Relaxed structures: URuGa5

Shear strain was applied to URuGa5 between [110] and [001]. The strain is the decrease of the right angle between them, in hundredths of a radian. Only the atoms relaxed in the strained cells.

URuGa5 (P4/mmm), +1.2% shear strain between [110] and [001], spin-polarized, not the ground state, relaxed in PBEsol (our DFT code):
{"group": "C2/m", "cell": {"a": 6.061, "b": 6.06, "c": 6.667, "beta": 90.69}, "sites": [["Ga", "2b", 0, 0.5, 0], ["Ga", "8j", 0.2497, 0.2506, 0.699], ["Ru", "2c", 0, 0, 0.5], ["U", "2a", 0, 0, 0]]}

URuGa5 (P4/mmm), +2.4% shear strain between [110] and [001], spin-polarized, not the ground state, relaxed in PBEsol (our DFT code):
{"group": "C2/m", "cell": {"a": 6.061, "b": 6.06, "c": 6.668, "beta": 91.38}, "sites": [["Ga", "2b", 0, 0.5, 0], ["Ga", "8j", 0.2494, 0.2513, 0.699], ["Ru", "2c", 0, 0, 0.5], ["U", "2a", 0, 0, 0]]}

URuGa5 (P4/mmm), +2.4% shear strain between [110] and [001], spin-polarized, not the ground state, relaxed in r2SCAN (VASP) (doubtful):
{"group": "C2/m", "cell": {"a": 6.141, "b": 6.141, "c": 6.719, "beta": 91.38}, "sites": [["Ga", "2b", 0, 0.5, 0], ["Ga", "8j", 0.2497, 0.2492, 0.3052], ["Ru", "2c", 0, 0, 0.5], ["U", "2a", 0, 0, 0]]}

URuGa5 (P4/mmm), +3.6% shear strain between [110] and [001], spin-polarized, not the ground state, relaxed in PBEsol (our DFT code):
{"group": "C2/m", "cell": {"a": 6.061, "b": 6.06, "c": 6.668, "beta": 92.06}, "sites": [["Ga", "2b", 0, 0.5, 0], ["Ga", "8j", 0.2491, 0.2519, 0.6989], ["Ru", "2c", 0, 0, 0.5], ["U", "2a", 0, 0, 0]]}

URuGa5 (P4/mmm), +3.6% shear strain between [110] and [001], spin-polarized, not the ground state, relaxed in r2SCAN (VASP) (doubtful):
{"group": "C2/m", "cell": {"a": 6.141, "b": 6.141, "c": 6.719, "beta": 92.06}, "sites": [["Ga", "2b", 0, 0.5, 0], ["Ga", "8j", 0.2496, 0.2487, 0.3053], ["Ru", "2c", 0, 0, 0.5], ["U", "2a", 0, 0, 0]]}
